Relaxed structures: Al2SbBi

In Al2SbBi, every Al atom was replaced by Ga or In. Each began in the structure of Al2SbBi, and the atoms and the lattice relaxed within its symmetry.

Ga2SbBi (R3m), relaxed in PBEsol:
{"group": "R3m", "cell": {"a": 4.396, "c": 21.57}, "sites": [["Bi", "3a", 0, 0, 0.8752], ["Ga", "3a", 0, 0, 0.0021], ["Ga", "3a", 0, 0, 0.4978], ["Sb", "3a", 0, 0, 0.3749]]}

In2SbBi (R3m), relaxed in PBEsol:
{"group": "R3m", "cell": {"a": 4.678, "c": 22.945}, "sites": [["Bi", "3a", 0, 0, 0.1246], ["In", "3a", 0, 0, 0.502], ["In", "3a", 0, 0, 0.998], ["Sb", "3a", 0, 0, 0.6253]]}

Ga2SbBi (R3m), held on the lattice of Al2SbBi, relaxed in PBEsol:
{"group": "R3m", "cell": {"a": 4.42, "c": 21.649}, "sites": [["Bi", "3a", 0, 0, 0.8752], ["Ga", "3a", 0, 0, 0.0021], ["Ga", "3a", 0, 0, 0.4978], ["Sb", "3a", 0, 0, 0.3749]]}
